Crystal record: BaZn3O4 (Cmmm)

This crystal was modelled from BaCu3O4 (Cmmm) by replacing Cu by Zn.

How was it computed?
The geometry is from r2SCAN (our DFT code, 500 eV cutoff) under symmetry constraints. Single-point runs followed with the hybrid HSE06 (VASP). Values from PBEsol (our DFT code) and the machine-learned potential MACE-MPA-0 follow a separate relaxation.

Computing times, on virtual CPUs of a shared AMD EPYC server
Method | k-points | One run
r2SCAN (our DFT code) | 8×8×10 | 1.9 min on 1 CPU
PBEsol (our DFT code) | 8×8×10 | 74 s on 1 CPU
r2SCAN (our DFT code, second run) | 8×8×10 | 48 s on 1 CPU
HSE12s (our DFT code) | 8×8×10 | 74 s on 8 CPUs
HSE06 (VASP) | 5×5×6 | not given
MACE-MPA-0 | n/a | under 1 s on 1 CPU
One run is the wall time to compute the 8-atom cell from scratch, at fixed geometry with those k-points, plus any analysis of its bands, orbitals and charges, which differs between methods.

Where are the atoms?
The crystal is orthorhombic (Cmmm). Its primitive cell in POSCAR format:
BaZn3O4
1.0
2.848 -5.679 0
2.848 5.679 0
0 0 3.845
O Zn Ba
4 3 1
Direct
0.871 0.6172 0.5
0.129 0.3828 0.5
0.6172 0.871 0.5
0.3828 0.129 0.5
0.5 0.5 0.5
0.751 0.249 0.5
0.249 0.751 0.5
0 0 0

Ba has 8 O at 2.81 Å; Zn has 4 O at 1.98 to 2.01 Å.

What is known of its stability?
At 0 K, r2SCAN finds it unstable, with imaginary vibration at the zone centre (down to 52i cm⁻¹).

What does the calculation predict?
Property | Method and value
Band gap (eV) | r2SCAN gives 0.64, HSE06 gives 1.69, PBEsol gives 0.27
Formation energy (eV/atom) | r2SCAN gives −1.696, PBEsol gives −1.544
Volume per atom (Å³) | r2SCAN gives 15.55, PBEsol gives 15.31, MACE-MPA-0 gives 16.61
Harmonic-mean electron mass (m_e) | r2SCAN gives 0.345
Highest TO phonon at Γ (cm⁻¹) | r2SCAN gives 601, PBEsol gives 583, MACE-MPA-0 gives 565

In r2SCAN the gap is indirect; the valence edge is mainly O p and Zn d. The hybrid HSE06 in our DFT code has no result, as its electronic state failed the program's own checks.